Relaxed structures: CuAlSn2O6

In CuAlSn2O6, one Al atom in 4 was replaced by Zn, Ga or Cd. All runs used one cell of 40 atoms, in which the atoms and the lattice relaxed.

CuAlSn2O6 (R3), relaxed in PBE (VASP):
{"group": "R3", "cell": {"a": 5.329, "c": 13.831}, "sites": [["Al", "3a", 0, 0, 0.6456], ["Cu", "3a", 0, 0, 0.3914], ["O", "9b", 0.0293, 0.7322, 0.7428], ["O", "9b", 0.0319, 0.342, 0.2431], ["Sn", "3a", 0, 0, 0.1498], ["Sn", "3a", 0, 0, 0.8555]]}

Zn substituting for Al in CuAlSn2O6 (R3), 1 in 4, relaxed in PBE (VASP):
{"group": "R3", "cell": {"a": 10.685, "c": 13.947}, "sites": [["Al", "9b", 0.0001, 0.4998, 0.3551], ["Cu", "3a", 0, 0, 0.6078], ["Cu", "9b", 0.1662, 0.8299, 0.9501], ["O", "9b", 0.0121, 0.3425, 0.7536], ["O", "9b", 0.0132, 0.6462, 0.2591], ["O", "9b", 0.0135, 0.1553, 0.2506], ["O", "9b", 0.0175, 0.848, 0.7579], ["O", "9b", 0.0181, 0.1978, 0.5876], ["O", "9b", 0.1582, 0.6733, 0.756], ["O", "9b", 0.1659, 0.6803, 0.0888], ["O", "9b", 0.1791, 0.4824, 0.5899], ["Sn", "3a", 0, 0, 0.1485], ["Sn", "3a", 0, 0, 0.8512], ["Sn", "9b", 0.0002, 0.5021, 0.8492], ["Sn", "9b", 0.1681, 0.3367, 0.4789], ["Zn", "3a", 0, 0, 0.3625]]}

Ga substituting for Al in CuAlSn2O6 (R3), 1 in 4, relaxed in PBE (VASP):
{"group": "R3", "cell": {"a": 10.69, "c": 13.91}, "sites": [["Al", "9b", 0.0006, 0.5002, 0.3551], ["Cu", "3a", 0, 0, 0.6085], ["Cu", "9b", 0.0014, 0.5019, 0.6089], ["Ga", "3a", 0, 0, 0.3564], ["O", "9b", 0.012, 0.1502, 0.2537], ["O", "9b", 0.0146, 0.3436, 0.7563], ["O", "9b", 0.0148, 0.6482, 0.2579], ["O", "9b", 0.0165, 0.846, 0.7578], ["O", "9b", 0.0182, 0.199, 0.5898], ["O", "9b", 0.1555, 0.6716, 0.7566], ["O", "9b", 0.1692, 0.1577, 0.4236], ["O", "9b", 0.1814, 0.4823, 0.5911], ["Sn", "3a", 0, 0, 0.144], ["Sn", "3a", 0, 0, 0.8507], ["Sn", "9b", 0.0001, 0.5005, 0.85], ["Sn", "9b", 0.1673, 0.3355, 0.4794]]}

Cd substituting for Al in CuAlSn2O6 (R3), 1 in 4, relaxed in PBE (VASP):
{"group": "R3", "cell": {"a": 10.75, "c": 14.061}, "sites": [["Al", "9b", 0.0005, 0.5005, 0.3571], ["Cd", "3a", 0, 0, 0.3685], ["Cu", "3a", 0, 0, 0.6026], ["Cu", "9b", 0.1635, 0.8292, 0.9506], ["O", "9b", 0.0103, 0.3404, 0.7525], ["O", "9b", 0.0104, 0.1566, 0.2462], ["O", "9b", 0.0135, 0.6444, 0.2608], ["O", "9b", 0.0167, 0.1959, 0.5846], ["O", "9b", 0.0193, 0.8501, 0.7597], ["O", "9b", 0.1489, 0.6796, 0.0875], ["O", "9b", 0.1604, 0.675, 0.7562], ["O", "9b", 0.179, 0.4832, 0.5908], ["Sn", "3a", 0, 0, 0.147], ["Sn", "3a", 0, 0, 0.8518], ["Sn", "9b", 0.0015, 0.5044, 0.8496], ["Sn", "9b", 0.1692, 0.3408, 0.4811]]}
